Trigonal TiZr2VN4 from first principles

TiZr2VN4 was derived from TiNb2CrN4 (R3m; itself made from TiN by substitution) by replacing Nb by Zr, then replacing Cr by V.

How was it computed?
Structure relaxed by r2SCAN in our DFT code. Also run on that structure: the hybrid HSE06 (our DFT code). Relaxed separately: PBEsol (our DFT code) and the machine-learned potential PET-OMat-S.

Computing times, on virtual CPUs of a shared AMD EPYC server
Method | k-points | One run
r2SCAN (our DFT code) | 13×13×13 | 2.7 min on 1 CPU
r2SCAN (VASP) | 13×13×13 | not given
PBEsol (our DFT code) | 13×13×13 | 88 s on 1 CPU
OFR2 (VASP) | 13×13×13 | not given
r2SCAN+rVV10 (our DFT code) | 13×13×13 | 1.8 min on 1 CPU
HSE06 (our DFT code) | 11×11×11 | 1.8 min on 12 CPUs
PET-OMat-S | n/a | under 1 s on 1 CPU
One run is the wall time to compute the 8-atom cell from scratch, at fixed geometry with those k-points, plus any analysis of its bands, orbitals and charges, which differs between methods.

HSE06 tends to make a metal's bands too wide and its moments too large, so a GGA is often nearer to measurement. The density of states is a broadened average over interpolated bands, and can be 20% or more from the value at the Fermi level itself.

Where are the atoms?
The crystal is trigonal (R3m). Its primitive cell in POSCAR format:
TiZr2VN4
1.0
1.5568 2.6965 0
-1.5568 2.6965 0
0 -1.7977 10.0547
N Ti V Zr
4 1 1 2
Direct
0.6181 0.6181 0.8543
0.8758 0.8758 0.6275
0.1318 0.1318 0.3954
0.3737 0.3737 0.1212
0.5051 0.5051 0.5154
0.2472 0.2472 0.7416
0.9955 0.9955 0.9864
0.7527 0.7527 0.2582

What is known of its stability?
At 0 K, PBEsol finds no imaginary vibration at the zone centre.

What does the calculation predict?
Property | r2SCAN | HSE06 | PBEsol | PET-OMat-S
Formation energy (eV/atom) | −1.679 | n/a | −1.673 | −1.555
Volume per atom (Å³) | 10.55 | n/a | 10.32 | 10.68
Bulk modulus (GPa) | n/a | n/a | 285 | 242
Density of states at E_F (states/eV per atom) | 0.47 | 0.36 | 0.47 | n/a
Shear modulus (GPa) | n/a | n/a | 165 | 134
Debye temperature from elasticity (K) | n/a | n/a | 750 | 681
Highest phonon at Γ (cm⁻¹) | n/a | n/a | 574 | 553

It has no band gap in r2SCAN, and the states at the Fermi level are mainly V d and Zr d. It has none in HSE06 either.